Relaxed structures: Hf5Sn4

In Hf5Sn4, one Sn atom in 16 (8-fold site) was replaced by Ga, Sb or Bi. All runs used one cell of 36 atoms, in which the atoms and the lattice relaxed.

Hf5Sn4 (P63/mcm), relaxed in r2SCAN:
{"group": "P6_3/mcm", "cell": {"a": 8.725, "c": 5.89}, "sites": [["Hf", "4d", "1/3", "2/3", 0], ["Hf", "6g", 0, 0.2813, 0.25], ["Sn", "2b", 0, 0, 0], ["Sn", "6g", 0, 0.3874, 0.75]]}

Hf5Sn4 (P63/mcm), relaxed in PBEsol:
{"group": "P6_3/mcm", "cell": {"a": 8.655, "c": 5.846}, "sites": [["Hf", "4d", "1/3", "2/3", 0], ["Hf", "6g", 0, 0.2825, 0.25], ["Sn", "2b", 0, 0, 0], ["Sn", "6g", 0, 0.3858, 0.75]]}

Hf5Sn4 (P63/mcm), relaxed in r2SCAN+rVV10:
{"group": "P6_3/mcm", "cell": {"a": 8.692, "c": 5.868}, "sites": [["Hf", "4d", "1/3", "2/3", 0], ["Hf", "6g", 0, 0.2815, 0.25], ["Sn", "2b", 0, 0, 0], ["Sn", "6g", 0, 0.3871, 0.75]]}

Ga substituting for Sn (8-fold site) in Hf5Sn4 (P63/mcm), 1 in 16, relaxed in r2SCAN:
{"group": "P-31m", "cell": {"a": 8.694, "c": 11.738}, "sites": [["Ga", "1a", 0, 0, 0], ["Hf", "2c", "1/3", "2/3", 0], ["Hf", "2d", "1/3", "2/3", 0.5], ["Hf", "4h", "1/3", "2/3", 0.25], ["Hf", "6k", 0, 0.2739, 0.1177], ["Hf", "6k", 0, 0.2812, 0.6246], ["Sn", "1b", 0, 0, 0.5], ["Sn", "2e", 0, 0, 0.2471], ["Sn", "6k", 0, 0.3865, 0.3735], ["Sn", "6k", 0, 0.3898, 0.8739]]}

Ga substituting for Sn (8-fold site) in Hf5Sn4 (P63/mcm), 1 in 16, relaxed in PBEsol:
{"group": "P-31m", "cell": {"a": 8.626, "c": 11.647}, "sites": [["Ga", "1a", 0, 0, 0], ["Hf", "2c", "1/3", "2/3", 0], ["Hf", "2d", "1/3", "2/3", 0.5], ["Hf", "4h", "1/3", "2/3", 0.25], ["Hf", "6k", 0, 0.2752, 0.1179], ["Hf", "6k", 0, 0.2823, 0.6245], ["Sn", "1b", 0, 0, 0.5], ["Sn", "2e", 0, 0, 0.2471], ["Sn", "6k", 0, 0.385, 0.3733], ["Sn", "6k", 0, 0.3883, 0.8737]]}

Ga substituting for Sn (8-fold site) in Hf5Sn4 (P63/mcm), 1 in 16, relaxed in r2SCAN+rVV10:
{"group": "P-31m", "cell": {"a": 8.662, "c": 11.693}, "sites": [["Ga", "1a", 0, 0, 0], ["Hf", "2c", "1/3", "2/3", 0], ["Hf", "2d", "1/3", "2/3", 0.5], ["Hf", "4h", "1/3", "2/3", 0.25], ["Hf", "6k", 0, 0.2741, 0.1179], ["Hf", "6k", 0, 0.2814, 0.6246], ["Sn", "1b", 0, 0, 0.5], ["Sn", "2e", 0, 0, 0.2471], ["Sn", "6k", 0, 0.3862, 0.3734], ["Sn", "6k", 0, 0.3895, 0.8739]]}

Sb substituting for Sn (8-fold site) in Hf5Sn4 (P63/mcm), 1 in 16, relaxed in r2SCAN:
{"group": "P-31m", "cell": {"a": 8.723, "c": 11.798}, "sites": [["Hf", "2c", "1/3", "2/3", 0], ["Hf", "2d", "1/3", "2/3", 0.5], ["Hf", "4h", "1/3", "2/3", 0.25], ["Hf", "6k", 0, 0.2805, 0.1254], ["Hf", "6k", 0, 0.2822, 0.6248], ["Sb", "1a", 0, 0, 0], ["Sn", "1b", 0, 0, 0.5], ["Sn", "2e", 0, 0, 0.2524], ["Sn", "6k", 0, 0.3869, 0.375], ["Sn", "6k", 0, 0.3887, 0.8746]]}

Sb substituting for Sn (8-fold site) in Hf5Sn4 (P63/mcm), 1 in 16, relaxed in PBEsol:
{"group": "P-31m", "cell": {"a": 8.652, "c": 11.709}, "sites": [["Hf", "2c", "1/3", "2/3", 0], ["Hf", "2d", "1/3", "2/3", 0.5], ["Hf", "4h", "1/3", "2/3", 0.25], ["Hf", "6k", 0, 0.2814, 0.1253], ["Hf", "6k", 0, 0.2833, 0.6248], ["Sb", "1a", 0, 0, 0], ["Sn", "1b", 0, 0, 0.5], ["Sn", "2e", 0, 0, 0.2523], ["Sn", "6k", 0, 0.3853, 0.3749], ["Sn", "6k", 0, 0.3871, 0.8746]]}

Sb substituting for Sn (8-fold site) in Hf5Sn4 (P63/mcm), 1 in 16, relaxed in r2SCAN+rVV10:
{"group": "P-31m", "cell": {"a": 8.69, "c": 11.753}, "sites": [["Hf", "2c", "1/3", "2/3", 0], ["Hf", "2d", "1/3", "2/3", 0.5], ["Hf", "4h", "1/3", "2/3", 0.25], ["Hf", "6k", 0, 0.2807, 0.1254], ["Hf", "6k", 0, 0.2824, 0.6249], ["Sb", "1a", 0, 0, 0], ["Sn", "1b", 0, 0, 0.5], ["Sn", "2e", 0, 0, 0.2524], ["Sn", "6k", 0, 0.3866, 0.375], ["Sn", "6k", 0, 0.3884, 0.8746]]}

Bi substituting for Sn (8-fold site) in Hf5Sn4 (P63/mcm), 1 in 16, relaxed in r2SCAN:
{"group": "P-31m", "cell": {"a": 8.734, "c": 11.824}, "sites": [["Bi", "1a", 0, 0, 0], ["Hf", "2c", "1/3", "2/3", 0], ["Hf", "2d", "1/3", "2/3", 0.5], ["Hf", "4h", "1/3", "2/3", 0.2502], ["Hf", "6k", 0, 0.2824, 0.6247], ["Hf", "6k", 0, 0.2835, 0.1285], ["Sn", "1b", 0, 0, 0.5], ["Sn", "2e", 0, 0, 0.2537], ["Sn", "6k", 0, 0.3872, 0.8752], ["Sn", "6k", 0, 0.3873, 0.3758]]}

Bi substituting for Sn (8-fold site) in Hf5Sn4 (P63/mcm), 1 in 16, relaxed in PBEsol:
{"group": "P-31m", "cell": {"a": 8.664, "c": 11.734}, "sites": [["Bi", "1a", 0, 0, 0], ["Hf", "2c", "1/3", "2/3", 0], ["Hf", "2d", "1/3", "2/3", 0.5], ["Hf", "4h", "1/3", "2/3", 0.2502], ["Hf", "6k", 0, 0.2835, 0.6248], ["Hf", "6k", 0, 0.2845, 0.1284], ["Sn", "1b", 0, 0, 0.5], ["Sn", "2e", 0, 0, 0.2536], ["Sn", "6k", 0, 0.3856, 0.8753], ["Sn", "6k", 0, 0.3856, 0.3758]]}

Bi substituting for Sn (8-fold site) in Hf5Sn4 (P63/mcm), 1 in 16, relaxed in r2SCAN+rVV10:
{"group": "P-31m", "cell": {"a": 8.701, "c": 11.779}, "sites": [["Bi", "1a", 0, 0, 0], ["Hf", "2c", "1/3", "2/3", 0], ["Hf", "2d", "1/3", "2/3", 0.5], ["Hf", "4h", "1/3", "2/3", 0.2502], ["Hf", "6k", 0, 0.2825, 0.6248], ["Hf", "6k", 0, 0.2836, 0.1284], ["Sn", "1b", 0, 0, 0.5], ["Sn", "2e", 0, 0, 0.2537], ["Sn", "6k", 0, 0.3869, 0.8752], ["Sn", "6k", 0, 0.3869, 0.3758]]}
